Crystal record: Sr3Ca3V5O15 (P1)

The starting structure is that of Sr6Rh5O15 (R32), with Rh replaced by V, and the Sr on one of its sites replaced by Ca.

Method
VASP relaxed the atoms and the lattice in PBE+U, with PBE PAW potentials (O, Ca_pv, V_pv, Sr_sv), a 520 eV cutoff, Gaussian smearing of 0.05 eV, U = 3.25 eV on V d and 3×3×3 k-points along the computed cell's own vectors. r2SCAN was run once at that geometry, with no U, from the same starting spins. The spins are collinear and spin–orbit coupling is left out, so no moment has an orbital part. An atom's moment is the part within a sphere round it, so the atoms' moments needn't add up to the cell's. In a test, such moments on V to Ni lay typically 0.2 to 0.4 μB from measured ordered moments. In a test, a search of spin orders like the one below ended with antiparallel spins for three in four known antiferromagnets, and with parallel ones for seven in eight ferromagnets.

Computing times, on virtual CPUs of a shared Intel Xeon server
Method | k-points | Work | Runs | Total CPU time
PBE+U (VASP) | 3×3×3 | 1 cell of 26 atoms, relaxed | 36 | 37 h
r2SCAN (VASP) | 3×3×3 | 1 cell of 26 atoms, fixed geometry | 1 | 88 min
A total includes any relaxation, mostly from another method's geometry, and further runs for band edges, spin states, other properties or references, whose cells and meshes can differ.

The PBE+U formation energy is against the pure elements, each relaxed by the same method but with no U on V. It includes the fitted corrections of Wang et al. (2021) that the Materials Project uses: −0.687 eV for each O and −1.700 eV for each V. In a test on known compounds, such values lay typically 0.05 eV per atom from measured enthalpies, and over 0.18 in one case of ten. It doesn't show whether the crystal is stable against other compounds.

Results
Net spin moment of the 26-atom cell: PBE+U gives 7.00 μB, r2SCAN gives 7.00 μB
Formation energy: PBE+U gives −2.882 eV/atom
Volume: PBE+U gives 13.36 Å³ per atom

In PBE+U the state given has parallel spins, and a gap at the computed k-points. Its spins started with sizes of 3 μB on V. The crystal was first relaxed from a start with parallel spins, and two other patterns of signs were then tried at that geometry. The first state was taken further. The nearest other had antiparallel spins that don't cancel, with a net moment of 1.00 μB for this cell, and lay 13 meV per atom of V above it. An order that wasn't tried may lie lower. While the symmetry was kept, the lowest of these states had partly filled d levels and no gap. So it was relaxed again with no symmetry, which lets the d orbitals fill otherwise. That lowered it by 36 meV per atom, and gave the structure and values here. The orders weren't compared again. Any distortions of under 0.02 Å were then averaged out. The crystal started in the space group R32 and ended in P1. That change may belong to this one state at 0 K, and need not be seen in a sample.

Structure
The crystal is triclinic (P1). Its 26-atom cell in JSON:
{"lattice_angstrom": [[4.8448, 2.793, 4.31], [-4.8568, 2.7862, 4.3275], [-0.0118, -5.524, 4.2837]], "species": ["O", "O", "O", "O", "O", "O", "O", "O", "O", "O", "O", "O", "O", "O", "O", "Ca", "Ca", "Ca", "V", "V", "V", "V", "V", "Sr", "Sr", "Sr"], "fractional": [[0.5597, 0.3469, 0.2522], [0.2695, 0.5684, 0.3542], [0.3651, 0.2755, 0.5717], [0.6494, 0.4346, 0.7403], [0.7173, 0.6334, 0.4203], [0.4234, 0.7308, 0.6479], [0.8411, 0.1592, 0.9945], [0.0007, 0.8483, 0.1678], [0.1504, 0.9916, 0.8336], [0.0276, 0.2457, 0.3377], [0.3344, 0.0199, 0.2416], [0.9702, 0.6434, 0.8132], [0.6516, 0.8017, 0.9761], [0.8034, 0.9568, 0.6397], [0.2389, 0.328, 0.0117], [0.8305, 0.4895, 0.1484], [0.5096, 0.1686, 0.8468], [0.1524, 0.8441, 0.4957], [0.9039, 0.8971, 0.9002], [0.0975, 0.1045, 0.0998], [0.6982, 0.7009, 0.7082], [0.3018, 0.2922, 0.2943], [0.4924, 0.5113, 0.5003], [0.678, 0.989, 0.3124], [0.0066, 0.3199, 0.6834], [0.3085, 0.6835, 0.0006]]}

Spin moments in μB, in the same order of atoms:
PBE+U: −0.03 −0.02 −0.02 −0.02 −0.03 −0.01 −0.01 −0.01 −0.02 −0.02 −0.01 −0.01 −0.02 −0.01 −0.02 0.00 0.00 0.00 1.19 1.59 1.66 1.24 1.12 0.00 0.00 0.00
r2SCAN: −0.02 −0.01 −0.01 −0.02 −0.02 0.00 −0.01 −0.01 −0.02 −0.02 0.00 0.00 −0.02 −0.01 −0.02 0.00 0.00 0.01 1.26 1.46 1.52 1.31 1.12 0.00 0.00 0.00